Relaxed structures: FeNi2O4

One point defect at a time was put into FeNi2O4: O vacancy; Ni-on-Fe antisite. The perfect cell has 28 atoms. Its lattice was held, and the atoms relaxed.

FeNi2O4 (I41/amd), relaxed in PBE (VASP) (doubtful):
{"group": "I4_1/amd", "origin": 2, "cell": {"a": 5.735, "c": 8.11}, "sites": [["Fe", "4b", 0, 0.25, 0.375], ["Ni", "8c", 0, 0, 0], ["O", "16h", 0, 0.0077, 0.7536]]}

A neutral Ni-on-Fe antisite in FeNi2O4 (I41/amd), 28-atom cell, spin-polarized, relaxed in PBE (VASP) (doubtful):
{"group": "P-4m2", "cell": {"a": 5.735, "c": 8.11}, "sites": [["Fe", "1c", 0.5, 0.5, 0.5], ["Fe", "2g", 0, 0.5, 0.7496], ["Ni", "1a", 0, 0, 0], ["Ni", "4j", 0, 0.2496, 0.3744], ["Ni", "4k", 0.2493, 0.5, 0.1248], ["O", "4j", 0, 0.2348, 0.6159], ["O", "4j", 0, 0.2687, 0.1338], ["O", "4k", 0.2334, 0.5, 0.366], ["O", "4k", 0.2681, 0.5, 0.8831]]}
